Relaxed structures: TaMoCN

In TaMoCN, every Mo atom was replaced by Nb or Ru. Each began in the structure of TaMoCN, and the atoms and the lattice relaxed within its symmetry.

TaMoCN (P3m1), relaxed in BLYP (VASP):
{"group": "P3m1", "cell": {"a": 2.985, "c": 5.835}, "sites": [["C", "1a", 0, 0, 0.7451], ["Mo", "1b", "1/3", "2/3", 0.5078], ["N", "1c", "2/3", "1/3", 0.2452], ["Ta", "1b", "1/3", "2/3", 0.0018]]}

TaNbCN (P3m1), relaxed in PBEsol (our DFT code):
{"group": "P3m1", "cell": {"a": 2.994, "c": 5.709}, "sites": [["C", "1a", 0, 0, 0.7532], ["N", "1c", "2/3", "1/3", 0.2449], ["Nb", "1b", "1/3", "2/3", 0.5025], ["Ta", "1b", "1/3", "2/3", 0.9995]]}

TaNbCN (P3m1), relaxed in BLYP (VASP):
{"group": "P3m1", "cell": {"a": 3.071, "c": 5.789}, "sites": [["C", "1a", 0, 0, 0.7539], ["N", "1c", "2/3", "1/3", 0.2438], ["Nb", "1b", "1/3", "2/3", 0.5037], ["Ta", "1b", "1/3", "2/3", 0.9985]]}

TaNbCN (P3m1), relaxed in r2SCAN (our DFT code):
{"group": "P3m1", "cell": {"a": 3.021, "c": 5.714}, "sites": [["C", "1a", 0, 0, 0.7547], ["N", "1c", "2/3", "1/3", 0.2428], ["Nb", "1b", "1/3", "2/3", 0.5037], ["Ta", "1b", "1/3", "2/3", 0.9988]]}

TaRuCN (P3m1), relaxed in BLYP (VASP) (doubtful: this method may have relaxed the cell to another structure than the given one):
{"group": "P3m1", "cell": {"a": 3.23, "c": 5.787}, "sites": [["C", "1a", 0, 0, 0.7329], ["N", "1c", "2/3", "1/3", 0.1663], ["Ru", "1b", "1/3", "2/3", 0.5857], ["Ta", "1b", "1/3", "2/3", 0.0151]]}

TaNbCN (P3m1), held on the lattice of TaMoCN, relaxed in PBEsol (our DFT code):
{"group": "P3m1", "cell": {"a": 2.905, "c": 5.745}, "sites": [["C", "1a", 0, 0, 0.7525], ["N", "1c", "2/3", "1/3", 0.2458], ["Nb", "1b", "1/3", "2/3", 0.5019], ["Ta", "1b", "1/3", "2/3", 0.9998]]}

TaNbCN (P3m1), held on the lattice of TaMoCN, relaxed in BLYP (VASP):
{"group": "P3m1", "cell": {"a": 2.985, "c": 5.835}, "sites": [["C", "1a", 0, 0, 0.753], ["N", "1c", "2/3", "1/3", 0.245], ["Nb", "1b", "1/3", "2/3", 0.5032], ["Ta", "1b", "1/3", "2/3", 0.9988]]}

TaNbCN (P3m1), held on the lattice of TaMoCN, relaxed in r2SCAN (our DFT code):
{"group": "P3m1", "cell": {"a": 2.927, "c": 5.759}, "sites": [["C", "1a", 0, 0, 0.754], ["N", "1c", "2/3", "1/3", 0.2439], ["Nb", "1b", "1/3", "2/3", 0.503], ["Ta", "1b", "1/3", "2/3", 0.9991]]}
